Relaxed structures: W16Ge4GaSi27

A second Ga atom was put on Si sites at different distances from the first, in Ga-doped W4GeSi7. All runs used one cell of 48 atoms, in which the atoms and the lattice relaxed.

W16Ge4GaSi27 (I4mm), relaxed in r2SCAN:
{"group": "I4mm", "cell": {"a": 9.123, "c": 15.759}, "sites": [["Ga", "2a", 0, 0, 0.3336], ["Ge", "8c", 0.2488, 0.2488, 0.3328], ["Si", "2a", 0, 0, 0.1684], ["Si", "2a", 0, 0, 0.6673], ["Si", "2a", 0, 0, 0.8319], ["Si", "4b", 0, 0.5, 0.1666], ["Si", "4b", 0, 0.5, 0.3317], ["Si", "8c", 0.25, 0.25, 0.1657], ["Si", "8d", 0, 0.2498, 0.0829], ["Si", "8d", 0, 0.2499, 0.9188], ["Si", "8d", 0, 0.25, 0.5832], ["Si", "8d", 0, 0.2503, 0.4195], ["W", "2a", 0, 0, 0.5024], ["W", "2a", 0, 0, 0.9999], ["W", "4b", 0, 0.5, 0.4996], ["W", "8c", 0.2498, 0.2498, 0.0014], ["W", "8d", 0, 0.2494, 0.7487], ["W", "8d", 0, 0.2542, 0.2469]]}

W16Ge4GaSi27 (I4mm), relaxed in PBEsol:
{"group": "I4mm", "cell": {"a": 9.095, "c": 15.776}, "sites": [["Ga", "2a", 0, 0, 0.3337], ["Ge", "8c", 0.2489, 0.2489, 0.3329], ["Si", "2a", 0, 0, 0.1683], ["Si", "2a", 0, 0, 0.6672], ["Si", "2a", 0, 0, 0.8321], ["Si", "4b", 0, 0.5, 0.1665], ["Si", "4b", 0, 0.5, 0.332], ["Si", "8c", 0.25, 0.25, 0.1657], ["Si", "8d", 0, 0.2498, 0.083], ["Si", "8d", 0, 0.2499, 0.9186], ["Si", "8d", 0, 0.25, 0.5833], ["Si", "8d", 0, 0.2502, 0.4193], ["W", "2a", 0, 0, 0.5023], ["W", "2a", 0, 0, 0.9999], ["W", "4b", 0, 0.5, 0.4996], ["W", "8c", 0.2498, 0.2498, 0.0015], ["W", "8d", 0, 0.2494, 0.7488], ["W", "8d", 0, 0.2541, 0.247]]}

W8Ge2GaSi13 (I4mm), close pair, relaxed in r2SCAN:
{"group": "I4mm", "cell": {"a": 9.129, "c": 15.801}, "sites": [["Ga", "2a", 0, 0, 0.1668], ["Ga", "2a", 0, 0, 0.3322], ["Ge", "8c", 0.2488, 0.2488, 0.333], ["Si", "2a", 0, 0, 0.667], ["Si", "2a", 0, 0, 0.8317], ["Si", "4b", 0, 0.5, 0.1666], ["Si", "4b", 0, 0.5, 0.3321], ["Si", "8c", 0.2487, 0.2487, 0.1659], ["Si", "8d", 0, 0.2499, 0.5834], ["Si", "8d", 0, 0.25, 0.9186], ["Si", "8d", 0, 0.2502, 0.0827], ["Si", "8d", 0, 0.2502, 0.4194], ["W", "2a", 0, 0, 0.5019], ["W", "2a", 0, 0, 0.9974], ["W", "4b", 0, 0.5, 0.4997], ["W", "8c", 0.25, 0.25, 0.0016], ["W", "8d", 0, 0.2487, 0.7485], ["W", "8d", 0, 0.2586, 0.2485]]}

W8Ge2GaSi13 (I4mm), close pair, relaxed in PBEsol:
{"group": "I4mm", "cell": {"a": 9.1, "c": 15.817}, "sites": [["Ga", "2a", 0, 0, 0.1669], ["Ga", "2a", 0, 0, 0.3321], ["Ge", "8c", 0.2489, 0.2489, 0.3332], ["Si", "2a", 0, 0, 0.6669], ["Si", "2a", 0, 0, 0.8319], ["Si", "4b", 0, 0.5, 0.1663], ["Si", "4b", 0, 0.5, 0.3324], ["Si", "8c", 0.2488, 0.2488, 0.1659], ["Si", "8d", 0, 0.2499, 0.5835], ["Si", "8d", 0, 0.25, 0.9184], ["Si", "8d", 0, 0.25, 0.0829], ["Si", "8d", 0, 0.2501, 0.4191], ["W", "2a", 0, 0, 0.5018], ["W", "2a", 0, 0, 0.9975], ["W", "4b", 0, 0.5, 0.4997], ["W", "8c", 0.25, 0.25, 0.0016], ["W", "8d", 0, 0.2488, 0.7485], ["W", "8d", 0, 0.2585, 0.2485]]}

W8Ge2GaSi13 (Cm), middle pair, relaxed in r2SCAN:
{"group": "Cm", "cell": {"a": 12.91, "b": 12.916, "c": 10.193, "beta": 129.15}, "sites": [["Ga", "2a", 0.3339, 0.5, 0.1678], ["Ga", "2a", 0.4143, 0, 0.8286], ["Ge", "2a", 0.081, 0, 0.1649], ["Ge", "2a", 0.0824, 0.5, 0.1624], ["Ge", "4b", 0.3333, 0.2512, 0.1666], ["Si", "2a", 0.1676, 0.5, 0.8373], ["Si", "2a", 0.1689, 0, 0.835], ["Si", "2a", 0.332, 0, 0.1643], ["Si", "2a", 0.4155, 0.5, 0.8308], ["Si", "4b", 0.0439, 0.3752, 0.3374], ["Si", "4b", 0.0445, 0.1251, 0.3387], ["Si", "4b", 0.0818, 0.2498, 0.1639], ["Si", "4b", 0.1659, 0.2499, 0.8315], ["Si", "4b", 0.2077, 0.1251, 0.6659], ["Si", "4b", 0.2079, 0.3751, 0.6661], ["Si", "4b", 0.2937, 0.1249, 0.3372], ["Si", "4b", 0.294, 0.375, 0.3387], ["Si", "4b", 0.417, 0.2489, 0.8338], ["Si", "4b", 0.4578, 0.1251, 0.6654], ["Si", "4b", 0.4581, 0.3751, 0.6667], ["W", "2a", 0.0002, 0.5, 0.5001], ["W", "2a", 0.0022, 0, 0.505], ["W", "2a", 0.249, 0, 0.4975], ["W", "2a", 0.2508, 0.5, 0.502], ["W", "4b", 0.0015, 0.2502, 0.5032], ["W", "4b", 0.1234, 0.3707, 0.9969], ["W", "4b", 0.1236, 0.1243, 0.997], ["W", "4b", 0.2497, 0.2501, 0.4994], ["W", "4b", 0.373, 0.1268, 0.0005], ["W", "4b", 0.3741, 0.3731, 0.9934]]}

W8Ge2GaSi13 (Imm2), far pair, relaxed in r2SCAN:
{"group": "Imm2", "cell": {"a": 9.126, "b": 9.128, "c": 15.805}, "sites": [["Ga", "2a", 0, 0, 0.8353], ["Ga", "2b", 0, 0.5, 0.6658], ["Ge", "8e", 0.2489, 0.2513, 0.667], ["Si", "2a", 0, 0, 0.1685], ["Si", "2a", 0, 0, 0.3336], ["Si", "2a", 0, 0, 0.6697], ["Si", "2b", 0, 0.5, 0.1677], ["Si", "2b", 0, 0.5, 0.3328], ["Si", "2b", 0, 0.5, 0.8316], ["Si", "4c", 0.2495, 0.5, 0.4171], ["Si", "4c", 0.2497, 0, 0.0806], ["Si", "4c", 0.2498, 0.5, 0.9169], ["Si", "4c", 0.2499, 0, 0.5813], ["Si", "4d", 0, 0.2496, 0.5807], ["Si", "4d", 0, 0.2498, 0.4166], ["Si", "4d", 0, 0.2502, 0.0814], ["Si", "4d", 0, 0.2505, 0.9172], ["Si", "8e", 0.2488, 0.2488, 0.8341], ["W", "2a", 0, 0, 0.0032], ["W", "2a", 0, 0, 0.5007], ["W", "2b", 0, 0.5, 0.4974], ["W", "2b", 0, 0.5, 0], ["W", "4c", 0.2455, 0.5, 0.2499], ["W", "4c", 0.2456, 0, 0.2532], ["W", "4d", 0, 0.25, 0.2515], ["W", "4d", 0, 0.2501, 0.7515], ["W", "8e", 0.25, 0.2504, 0.9984]]}

W8Ge2GaSi13 (Imm2), far pair, relaxed in PBEsol:
{"group": "Imm2", "cell": {"a": 9.096, "b": 9.098, "c": 15.823}, "sites": [["Ga", "2a", 0, 0, 0.8353], ["Ga", "2b", 0, 0.5, 0.6658], ["Ge", "8e", 0.249, 0.2512, 0.6668], ["Si", "2a", 0, 0, 0.1682], ["Si", "2a", 0, 0, 0.3338], ["Si", "2a", 0, 0, 0.6695], ["Si", "2b", 0, 0.5, 0.1675], ["Si", "2b", 0, 0.5, 0.3329], ["Si", "2b", 0, 0.5, 0.8317], ["Si", "4c", 0.2496, 0.5, 0.4169], ["Si", "4c", 0.2498, 0, 0.0809], ["Si", "4c", 0.2498, 0.5, 0.9167], ["Si", "4c", 0.2499, 0, 0.5816], ["Si", "4d", 0, 0.2497, 0.581], ["Si", "4d", 0, 0.2498, 0.4165], ["Si", "4d", 0, 0.2502, 0.0817], ["Si", "4d", 0, 0.2504, 0.917], ["Si", "8e", 0.2489, 0.2489, 0.8341], ["W", "2a", 0, 0, 0.0031], ["W", "2a", 0, 0, 0.5007], ["W", "2b", 0, 0.5, 0], ["W", "2b", 0, 0.5, 0.4975], ["W", "4c", 0.2456, 0.5, 0.2499], ["W", "4c", 0.2457, 0, 0.2531], ["W", "4d", 0, 0.25, 0.2515], ["W", "4d", 0, 0.2501, 0.7515], ["W", "8e", 0.25, 0.2504, 0.9984]]}
